Relaxed structures: PdSi

One point defect at a time was put into PdSi: Pd vacancy; Si-on-Pd antisite; Pd interstitial. The perfect cell has 32 atoms. Its lattice was held, and the atoms relaxed.

A neutral Pd vacancy in PdSi (Pnma), 32-atom cell, relaxed in PBEsol (VASP):
31
Lattice="-5.545 0 -6.0768 5.545 0 -6.0768 5.545 -6.9044 0" pbc="T T T"
Pd -0.044 -0.828 -10.998
Pd 2.735 -4.294 -10.232
Si 0.985 -2.566 -9.583
Si 6.582 -6.041 -9.493
Si 4.543 -4.289 -8.664
Si -1.002 -0.889 -8.664
Pd 2.803 -6.041 -7.928
Pd 2.787 -2.466 -7.95
Pd 5.572 -6.041 -7.259
Pd 0.02 -2.591 -7.23
Pd 5.565 -2.587 -7.23
Si 7.39 -4.496 -6.577
Si 1.845 -0.683 -6.577
Si 1.799 -4.263 -6.533
Si -3.746 -0.915 -6.533
Si 9.209 -6.041 -5.783
Si 3.767 -6.041 -5.632
Si -1.797 -2.568 -5.599
Si 3.748 -2.611 -5.599
Pd -0.044 -4.35 -4.922
Pd 5.542 -4.326 -4.926
Pd -0.003 -0.853 -4.926
Pd 2.746 -4.414 -4.173
Pd 2.735 -0.885 -4.155
Pd -2.799 -0.765 -4.173
Si 6.548 -6.041 -3.484
Si 0.985 -2.612 -3.506
Si 4.545 -4.342 -2.554
Si -1 -0.836 -2.554
Pd 2.787 -2.712 -1.873
Pd 5.569 -6.041 -1.185

A neutral Si-on-Pd antisite in PdSi (Pnma), 32-atom cell, relaxed in PBEsol (VASP):
32
Lattice="-5.545 0 -6.0768 5.545 0 -6.0768 5.545 -6.9044 0" pbc="T T T"
Pd -0.041 -0.915 -11.028
Pd 2.73 -4.313 -10.268
Si 6.407 -6.041 -9.625
Si 0.997 -2.586 -9.567
Si 4.559 -4.327 -8.681
Si -0.986 -0.851 -8.681
Pd 2.792 -6.041 -7.956
Si 8.267 -6.041 -7.953
Pd 2.825 -2.617 -7.969
Pd 5.581 -6.041 -7.263
Pd 5.593 -2.646 -7.223
Pd 0.048 -2.532 -7.223
Si 1.799 -4.305 -6.517
Si 7.388 -4.294 -6.517
Si -3.746 -0.873 -6.517
Si 1.843 -0.884 -6.517
Si 3.751 -6.041 -5.647
Si 9.296 -6.041 -5.602
Si -1.817 -2.551 -5.625
Si 3.728 -2.628 -5.625
Pd -0.041 -4.264 -4.952
Pd 5.513 -4.343 -4.923
Pd -0.032 -0.835 -4.923
Pd 2.753 -4.364 -4.152
Pd 2.73 -0.865 -4.192
Pd -2.792 -0.815 -4.152
Si 6.509 -6.041 -3.465
Si 0.997 -2.592 -3.491
Si 4.62 -4.258 -2.579
Si -0.925 -0.92 -2.579
Pd 2.825 -2.561 -1.892
Pd 5.55 -6.041 -1.151

A neutral Pd interstitial in PdSi (Pnma), 32-atom cell, relaxed in PBEsol (VASP):
33
Lattice="-5.545 0 -6.0768 5.545 0 -6.0768 5.545 -6.9044 0" pbc="T T T"
Pd -0.033 -0.863 -11.049
Pd 2.762 -4.407 -10.282
Si 6.624 -5.817 -9.674
Si 1.079 -2.813 -9.674
Si 4.601 -4.328 -8.688
Pd 1.044 -0.863 -8.551
Si -1.239 -0.863 -8.433
Pd 2.758 -5.987 -7.955
Pd 8.465 -5.93 -7.973
Pd 2.92 -2.701 -7.973
Pd 5.611 -2.593 -7.237
Pd 5.489 -5.884 -7.137
Pd -0.056 -2.746 -7.137
Si 7.337 -4.363 -6.509
Si 1.792 -4.268 -6.509
Si -3.766 -0.863 -6.54
Si 1.905 -0.863 -6.42
Si 9.337 -6.098 -5.637
Si 3.708 -5.986 -5.621
Si -1.837 -2.644 -5.621
Si 3.792 -2.532 -5.637
Pd -0.063 -4.31 -4.941
Pd 5.482 -4.32 -4.941
Pd 0.023 -0.863 -4.942
Pd -2.655 -0.863 -4.317
Pd 2.762 -4.224 -4.205
Pd 2.745 -0.863 -4.132
Si 6.488 -6.055 -3.5
Si 0.943 -2.576 -3.5
Si 4.601 -4.302 -2.611
Si -0.956 -0.863 -2.589
Pd 2.758 -2.644 -1.879
Pd 5.611 -6.038 -1.16
